Computed properties of Cs4TaV3N8 (P-4m2)

This crystal was modelled from KTaN2 (I-42d) by replacing 75% of the Ta by Nb in an ordered pattern, then replacing K by Cs, then replacing Nb by V.

We optimised the atoms and lattice with plane-wave r2SCAN in VASP, keeping the symmetry. We then ran the hybrid HSE06 (VASP) on the result. For comparison we relaxed it with PBEsol (Quantum ESPRESSO) and the machine-learned potential MACE-MPA-0.

Computing times, on virtual CPUs of a shared Intel Xeon server
Method | k-points | One run
r2SCAN (VASP) | 4×4×3 | not given
PBEsol (Quantum ESPRESSO) | 4×4×3 | 2.5 min on 8 CPUs
OFR2 (VASP) | 4×4×3 | not given
HSE06 (VASP) | 3×3×2 | not given
MACE-MPA-0 | n/a | under 1 s on 1 CPU
One run is the wall time to compute the 16-atom cell from scratch, at fixed geometry with those k-points, plus any analysis of its bands, orbitals and charges, which differs between methods.

data_Cs4TaV3N8
_symmetry_space_group_name_H-M 'P-4m2'
_symmetry_Int_Tables_number 115
_cell_length_a 5.985
_cell_length_b 5.985
_cell_length_c 8.482
_cell_angle_alpha 90
_cell_angle_beta 90
_cell_angle_gamma 90
loop_
_atom_site_label
_atom_site_fract_x
_atom_site_fract_y
_atom_site_fract_z
N1 0.25 0 0.3801
N2 0.5 0.2414 0.1349
Cs1 0 0.5 0.2584
Cs2 0 0 0
Cs3 0.5 0.5 0.5
V1 0.5 0 0.2599
V2 0 0 0.5
Ta1 0.5 0.5 0

Property | r2SCAN | HSE06 | PBEsol | MACE-MPA-0
Band gap (eV) | 1.00 | 1.54 | 0.80 | n/a
Formation energy (eV/atom) | −1.027 | n/a | −0.913 | −0.804
Volume per atom (Å³) | 18.99 | n/a | 18.67 | 19.31
Bulk modulus (GPa) | n/a | n/a | n/a | 107
Harmonic-mean electron mass (m_e) | 0.324 | n/a | 0.285 | n/a

In r2SCAN the gap is nearly direct; the valence edge is mainly N p; the conduction edge is mainly V d.

At 0 K, MACE-MPA-0 finds no imaginary vibration in a supercell of 64 atoms.